Computed properties of Fe5PtPdNi (Amm2)

The starting structure is that of Fe3Pt (Pm-3m), with 1/2 of the Pt replaced by Pd and 1/6 of the Fe replaced by Ni in one ordered arrangement.

How was it computed?
VASP relaxed the cell in PBEsol, with PBE PAW potentials (Fe, Ni, Pd, Pt), a 450 eV cutoff, Gaussian smearing of 0.1 eV. That geometry also served for r2SCAN (VASP). A copy was also relaxed with the machine-learned potential MACE-MPA-0.

Computing times, on virtual CPUs of a shared Intel Xeon server
Method | k-points | One run
PBEsol (VASP) | 10×7×7 | not given
r2SCAN (VASP) | 10×7×7 | not given
OFR2 (VASP) | 10×7×7 | not given
MACE-MPA-0 | n/a | under 1 s on 1 CPU
PBEsol+DMFT (w2dynamics) | 12×8×8 | 15 min on 16 CPUs
One run is the wall time to compute the 8-atom cell from scratch, at fixed geometry with those k-points, plus any analysis of its bands, orbitals and charges, which differs between methods. DMFT's k-points and times are for primitive cells, which can have fewer atoms, and one run covers its bands and all the iterations of its loop.

The density of states is a broadened average over interpolated bands, and can be 20% or more from the value at the Fermi level itself. Bulk Fe5PtPdNi was computed with parallel spins. At its relaxed geometry under PBEsol, the lower of two antiparallel starts ends about 35 meV per magnetic atom higher, and no other order was tried.

Where are the atoms?
data_Fe5PtPdNi
_symmetry_space_group_name_H-M 'Amm2'
_symmetry_Int_Tables_number 38
_cell_length_a 3.662
_cell_length_b 7.396
_cell_length_c 7.217
_cell_angle_alpha 90
_cell_angle_beta 90
_cell_angle_gamma 90
loop_
_atom_site_label
_atom_site_fract_x
_atom_site_fract_y
_atom_site_fract_z
Fe1 0 0.2443 0.2501
Fe2 0.5 0.2503 0.0003
Fe3 0.5 0 0.7491
Ni1 0.5 0 0.2505
Pd1 0 0 0.5002
Pt1 0 0 0.9993

What does the calculation predict?
Property | Method and value
Formation energy (eV/atom) | PBEsol gives −0.025, MACE-MPA-0 gives −0.043
Spin moment per atom (μB) | PBEsol gives 1.82, r2SCAN gives 2.00
Volume per atom (Å³) | PBEsol gives 12.22, MACE-MPA-0 gives 12.93
Bulk modulus (GPa) | MACE-MPA-0 gives 164
Density of states at E_F (states/eV per atom) | PBEsol gives 0.90, r2SCAN gives 0.68

It has no band gap in PBEsol, and the states at the Fermi level are mainly Fe d. Dynamical mean-field theory (PBEsol+DMFT in w2dynamics; U = 6.6 eV and J = 0.82 eV on Fe d; U = 8.5 eV and J = 0.93 eV on Ni d; U = 5.1 eV and J = 0.7 eV on Pd d) describes the paramagnet at 600 K. Such results depend on U and J. The paramagnet is a bad metal, in which d electrons of Fe scatter too strongly to form quasiparticles, so it has no mass enhancement. It has unscreened d moments of up to 2.2 μB.

What is known of its stability?
At 0 K, MACE-MPA-0 finds no imaginary vibration in a supercell of 64 atoms.